Relaxed structures: Zr2Si

In Zr2Si, one Si atom in 8 was replaced by Al, Zn or Ge. All runs used one cell of 24 atoms, in which the atoms and the lattice relaxed.

Al substituting for Si in Zr2Si (I4/mcm), 1 in 8, relaxed in PBEsol (GPAW):
{"group": "I422", "cell": {"a": 9.288, "c": 10.571}, "sites": [["Al", "2b", 0, 0, 0.5], ["Si", "2a", 0, 0, 0], ["Si", "4c", 0, 0.5, 0], ["Si", "4d", 0, 0.5, 0.25], ["Si", "4e", 0, 0, 0.2509], ["Zr", "16k", 0.0921, 0.2501, 0.8753], ["Zr", "16k", 0.0942, 0.2529, 0.3733]]}

Zn substituting for Si in Zr2Si (I4/mcm), 1 in 8, relaxed in PBEsol (GPAW):
{"group": "I422", "cell": {"a": 9.258, "c": 10.576}, "sites": [["Si", "2a", 0, 0, 0], ["Si", "4c", 0, 0.5, 0], ["Si", "4d", 0, 0.5, 0.25], ["Si", "4e", 0, 0, 0.2507], ["Zn", "2b", 0, 0, 0.5], ["Zr", "16k", 0.0928, 0.2501, 0.8751], ["Zr", "16k", 0.0935, 0.2517, 0.3736]]}

Ge substituting for Si in Zr2Si (I4/mcm), 1 in 8, relaxed in PBEsol (GPAW):
{"group": "I422", "cell": {"a": 9.267, "c": 10.558}, "sites": [["Ge", "2b", 0, 0, 0.5], ["Si", "2a", 0, 0, 0], ["Si", "4c", 0, 0.5, 0], ["Si", "4d", 0, 0.5, 0.25], ["Si", "4e", 0, 0, 0.2469], ["Zr", "16k", 0.0925, 0.2509, 0.3739], ["Zr", "16k", 0.0925, 0.2504, 0.875]]}
